Orthorhombic Cu5MnO4 from first principles

The starting structure is that of Li5CoO4 (Aea2), with Co replaced by Mn, and Li replaced by Cu.

VASP relaxed the atoms and the lattice in PBE+U, with PBE PAW potentials (O, Mn_pv, Cu), a 520 eV cutoff, Gaussian smearing of 0.05 eV, U = 3.9 eV on Mn d and 5×3×3 k-points along the computed cell's own vectors. r2SCAN was run once at that geometry, with no U, from the same starting spins. The spins are collinear and spin–orbit coupling is left out, so no moment has an orbital part. An atom's moment is the part within a sphere round it, so the atoms' moments needn't add up to the cell's. In a test, such moments on V to Ni lay typically 0.2 to 0.4 μB from measured ordered moments. In a test, a search of spin orders like the one below ended with antiparallel spins for three in four known antiferromagnets, and with parallel ones for seven in eight ferromagnets.

Computing times, on virtual CPUs of a shared server
Method | k-points | Work | Runs | Total CPU time
PBE+U (VASP) | 5×3×3 | 1 cell of 20 atoms, relaxed | 6 | 1.9 h
r2SCAN (VASP) | 5×3×3 | 1 cell of 20 atoms, fixed geometry | 1 | 2.9 h
A total includes any relaxation, mostly from another method's geometry, and further runs for band edges, spin states, other properties or references, whose cells and meshes can differ.

The atoms moved far, or the cell changed much in shape, as it relaxed. So its bonds may not be those of the starting structure. In a metal, r2SCAN tends to overstate moments. The PBE+U formation energy is against the pure elements, each relaxed by the same method but with no U on Mn. It includes the fitted corrections of Wang et al. (2021) that the Materials Project uses: −0.687 eV for each O and −1.668 eV for each Mn. In a test on known compounds, such values lay typically 0.05 eV per atom from measured enthalpies, and over 0.18 in one case of ten. It doesn't show whether the crystal is stable against other compounds.

Property | Method and value
Net spin moment of the 20-atom cell | PBE+U gives 8.30 μB, r2SCAN gives 8.00 μB
Formation energy | PBE+U gives −0.822 eV/atom
Volume | PBE+U gives 12.94 Å³ per atom

In PBE+U the state given has parallel spins, and no gap or one of under 0.1 eV. Its spins started with sizes of 5 μB on Mn and 1 μB on Cu. The crystal was first relaxed from a start with parallel spins, and one other pattern of signs was then tried at that geometry. The first state is the one given. The other had antiparallel spins that cancel, and lay 24 meV per atom of Mn above it. An order that wasn't tried may lie lower. The relaxation kept the symmetry of the atoms and their starting spins. Any distortions of under 0.02 Å were then averaged out.

The crystal is orthorhombic (Aea2). Its 20-atom cell in fractional coordinates:
a, b, c = 4.745, 7.388, 7.388 Å; α, β, γ = 91.59°, 90°, 90°
O 0.2973 0.7399 0.5115
O 0.7973 0.0115 0.2399
O 0.803 0.5077 0.1956
O 0.303 0.6956 0.0077
O 0.2027 0.2399 0.0115
O 0.697 0.0077 0.6956
O 0.7027 0.5115 0.7399
O 0.197 0.1956 0.5077
Mn 0 0.2739 0.2739
Mn 0.5 0.7739 0.7739
Cu 0.5181 0.0613 0.4247
Cu 0.5568 0.6232 0.3569
Cu 0.0568 0.8569 0.1232
Cu 0.4819 0.4247 0.0613
Cu 0.5 0.089 0.089
Cu 0.9819 0.5613 0.9247
Cu 0.9432 0.1232 0.8569
Cu 0.4432 0.3569 0.6232
Cu 0.0181 0.9247 0.5613
Cu 0 0.589 0.589

Spin moments in μB, in the same order of atoms:
PBE+U: −0.02 −0.02 −0.05 −0.05 −0.02 −0.05 −0.02 −0.05 4.52 4.52 −0.14 −0.05 −0.05 −0.14 −0.10 −0.14 −0.05 −0.05 −0.14 −0.10
r2SCAN: −0.01 −0.01 −0.04 −0.04 −0.01 −0.04 −0.01 −0.04 4.35 4.35 −0.17 −0.04 −0.04 −0.17 −0.11 −0.17 −0.04 −0.04 −0.17 −0.11